Cs2AgAuCl4F2 (Fmmm)

This crystal was derived from Cs2AgAuF6 (I4/mmm) by replacing 66.7% of the F by Cl in an ordered pattern.

HSE06: hybrid DFT (VASP), gave the structure
r2SCAN: meta-GGA DFT (VASP), relaxed for itself

Computing times, on virtual CPUs of a shared Intel Xeon server
Method | k-points | One run
HSE06 (VASP) | 3×3×3 | not given
r2SCAN (VASP) | 5×5×5 | not given
OFR2 (VASP) | 5×5×5 | not given
r2SCAN+D3(BJ) (GPAW) | 5×5×5 | 22 min on 8 CPUs
HSEsol (VASP) | 3×3×3 | not given
One run is the wall time to compute the 10-atom cell from scratch, at fixed geometry with those k-points, plus any analysis of its bands, orbitals and charges, which differs between methods. Semilocal runs correct the energies, forces and stresses of HSE06 (VASP) and HSEsol (VASP) for a coarse k-mesh, and a single run's time leaves them out.

A machine-learned potential finds that this structure, once disturbed, distorts and gains at least 8 meV per atom. The HSE06 k-mesh is coarse, which can put its gap about 0.05 eV off.

The crystal is orthorhombic (Fmmm). Its primitive cell in JSON:
{"lattice_angstrom": [[-3.7384, 3.7384, 5.7187], [3.7384, -3.7384, 5.7187], [3.4234, 3.4234, -5.7187]], "species": ["Cl", "Cl", "Cl", "Cl", "F", "F", "Ag", "Cs", "Cs", "Au"], "fractional": [[0.2084, 0.2084, 0.0], [0.7916, 0.7916, 0.0], [0.2835, 0.7165, 0.0], [0.7165, 0.2835, 0.0], [0.2995, 0.2995, 0.599], [0.7005, 0.7005, 0.401], [0.0, 0.0, 0.0], [0.75, 0.25, 0.5], [0.25, 0.75, 0.5], [0.5, 0.5, 0.0]]}

Property | Method and value
Band gap (eV) | HSE06 gives 2.26, r2SCAN gives 0.85
Formation energy (eV/atom) | HSE06 gives −1.390, r2SCAN gives −1.526
Volume per atom (Å³) | HSE06 gives 29.28, r2SCAN gives 26.96
Harmonic-mean electron mass (m_e) | HSE06 gives 1.168, r2SCAN gives 0.671

In VASP, PBEsol gives a band gap of 0.69 eV (while in GPAW it gives 0.47 eV) and a harmonic-mean electron mass of 0.403 m_e (while in GPAW it gives 0.301 m_e). Local-orbital PBEsol in the program SIESTA disagrees on the harmonic-mean electron mass, giving 0.290 m_e. PBEsol in the program GPAW disagrees on the harmonic-mean electron mass, giving 0.301 m_e.

At 0 K, PBEsol in the program GPAW finds it unstable, with imaginary vibration at the zone centre (down to 45i cm⁻¹).